Relaxed structures: Zn3P2

In Zn3P2, every P atom was replaced by As or Sb. Each began in the structure of Zn3P2, and the atoms and the lattice relaxed within its symmetry.

Zn3P2 (Pn-3m), unstable to distortion according to a learned potential, relaxed in PBE+D3(BJ) (CP2K):
{"group": "Pn-3m", "origin": 2, "cell": {"a": 5.643}, "sites": [["P", "4b", 0, 0, 0], ["Zn", "6d", 0.25, 0.25, 0.75]]}

Zn3As2 (Pn-3m), unstable to distortion according to a learned potential, relaxed in PBE+D3(BJ) (CP2K):
{"group": "Pn-3m", "origin": 2, "cell": {"a": 5.879}, "sites": [["As", "4b", 0, 0, 0], ["Zn", "6d", 0.25, 0.25, 0.75]]}

Zn3Sb2 (Pn-3m), unstable to distortion according to a learned potential, relaxed in PBEsol (GPAW):
{"group": "Pn-3m", "origin": 2, "cell": {"a": 6.229}, "sites": [["Sb", "4b", 0, 0, 0], ["Zn", "6d", 0.25, 0.25, 0.75]]}

Zn3Sb2 (Pn-3m), unstable to distortion according to a learned potential, relaxed in PBE+D3(BJ) (CP2K):
{"group": "Pn-3m", "origin": 2, "cell": {"a": 6.296}, "sites": [["Sb", "4b", 0, 0, 0], ["Zn", "6d", 0.25, 0.25, 0.75]]}

Zn3As2 (Pn-3m), held on the lattice of Zn3P2, relaxed in PBE+D3(BJ) (CP2K):
{"group": "Pn-3m", "origin": 2, "cell": {"a": 5.643}, "sites": [["As", "4b", 0, 0, 0], ["Zn", "6d", 0.25, 0.25, 0.75]]}
